Crystal record: Zn2Si2SbAs3 (C2)

Zn2Si2SbAs3 was modelled from ZnSiAs2 (I-42d) by replacing 25% of the As by Sb in an ordered pattern.

Method
Our DFT code relaxed the cell in r2SCAN, with our DFT code's soft PAW datasets, plane waves to 500 eV, Gaussian smearing of 0.02 eV. That geometry also served for the hybrid HSE06 (our DFT code). A copy was also relaxed with PBEsol (our DFT code).

Computing times, on virtual CPUs of a shared AMD EPYC server
Method | k-points | One run
r2SCAN (our DFT code) | 6×6×6 | 3.6 min on 1 CPU
PBEsol (our DFT code) | 6×6×6 | 2.2 min on 1 CPU
GLLB-SC (GPAW) | 6×6×6 | not given
MGGAC (VASP) | 6×6×6 | not given
B1WC (VASP) | 3×3×3 | not given
HSE06 (our DFT code) | 3×3×3 | 2.9 min on 1 CPU
One run is the wall time to compute the 8-atom cell from scratch, at fixed geometry with those k-points, plus any analysis of its bands, orbitals and charges, which differs between methods.

Spin-orbit coupling is left out of the properties listed below, though the crystal holds Sb.

Structure
The crystal is monoclinic, C2 (No. 5), with a = 12.500 Å, b = 5.710 Å, c = 5.738 Å, β = 116.7°. Its sites are Si 4c (0.3709, 0.113, 0.109); Zn 4c (0.1306, 0.139, 0.367); Sb 2b (0, 0.868, 1/2); As 4c (0.2499, 0.873, 0.236), 2a (0, 0.383, 0).

Properties
Property | r2SCAN | HSE06 | PBEsol
Band gap (eV) | 1.03 | 1.39 | 0.62
Formation energy (eV/atom) | −0.197 | n/a | −0.099
Volume per atom (Å³) | 22.88 | n/a | 22.64
Bulk modulus (GPa) | n/a | n/a | 69
Harmonic-mean electron mass (m_e) | 0.133 | n/a | 0.084
Harmonic-mean hole mass (m_e) | 0.16 | n/a | 0.12

In r2SCAN the gap is direct; the valence edge is mainly As p and Sb p; the conduction edge is mainly Si p and As s. MGGAC in the program VASP disagrees on the harmonic-mean electron mass, giving 0.269 m_e.

Stability
At 0 K, r2SCAN finds no imaginary vibration at the zone centre. Its r2SCAN energy of mixing from ZnSiAs2 and ZnSiSb2 in the I-42d structure is +21 meV/atom.